AlAs2GaN4 (I-4)

This crystal was modelled from In3GaN4 (I-42m; itself made from InN by substitution) by replacing 33.3% of the In by Al in an ordered pattern, then replacing In by As.

Structure relaxed by r2SCAN in the program VASP. Relaxed separately: PBEsol (VASP) and the machine-learned potential PET-OMat-S.

Computing times, on virtual CPUs of a shared Intel Xeon server
Method | k-points | One run
r2SCAN (VASP) | 11×11×11 | 3.8 min on 4 CPUs
PBEsol (VASP) | 11×11×11 | 4.5 min on 1 CPU
revTPSS (VASP) | 11×11×11 | 5.7 min on 4 CPUs
TASK (VASP) | 11×11×11 | 2.5 min on 4 CPUs
HSE06 (VASP) | 6×6×6 | 34 min on 16 CPUs
PET-OMat-S | n/a | under 1 s on 1 CPU
One run is the wall time to compute the 8-atom cell from scratch, at fixed geometry with those k-points, plus any analysis of its bands, orbitals and charges, which differs between methods.

A machine-learned potential finds that this structure, once disturbed, distorts and gains at least 247 meV per atom. Optical values are for the mean permittivity over polarisations, from direct transitions, broadened by 0.1 eV or more, and lack excitons, local fields and phonons. They have a k-mesh of their own (16×16×16), which can leave them a few per cent off. Free electrons have Gaussian fillings of 0.2 eV here, and an assumed damping of 0.1 eV. In tests on known metals, the reflectance of orange or red light was typically 5 points off, but up to 30 in coloured ones such as copper and gold. In tests on known crystals, the index and extinction at 193 nm were typically 0.1 off, and at times 0.6. The density of states is a broadened average over interpolated bands, and can be 20% or more from the value at the Fermi level itself.

The crystal is tetragonal (I-4). Its primitive cell in POSCAR format:
AlAs2GaN4
1.0
-2.3858 2.3858 4.6006
2.3858 -2.3858 4.6006
2.3858 2.3858 -4.6006
N Ga Al As
4 1 1 2
Direct
0.8837 0.8332 0.4616
0.1668 0.6284 0.0505
0.3716 0.4221 0.5384
0.5779 0.1163 0.9495
0.5 0.5 0
0.25 0.75 0.5
0.75 0.25 0.5
0 0 0

Formation energy (eV/atom): r2SCAN gives 0.154, PBEsol gives 0.099, PET-OMat-S gives 0.150
Volume per atom (Å³): r2SCAN gives 13.09, PBEsol gives 12.97, PET-OMat-S gives 13.44
Reflectance at 589 nm (%): r2SCAN gives 31.9, PBEsol gives 32.6
Refractive index at 589 nm: r2SCAN gives 2.60, PBEsol gives 2.43
Extinction coefficient at 193 nm: r2SCAN gives 2.02, PBEsol gives 2.10
Density of states at E_F (states/eV per atom): r2SCAN gives 0.21, PBEsol gives 0.25

It has no band gap in r2SCAN.

At 0 K, PET-OMat-S finds it unstable, with imaginary vibration at the zone centre (down to 381i cm⁻¹). In r2SCAN it is unstable against its elements.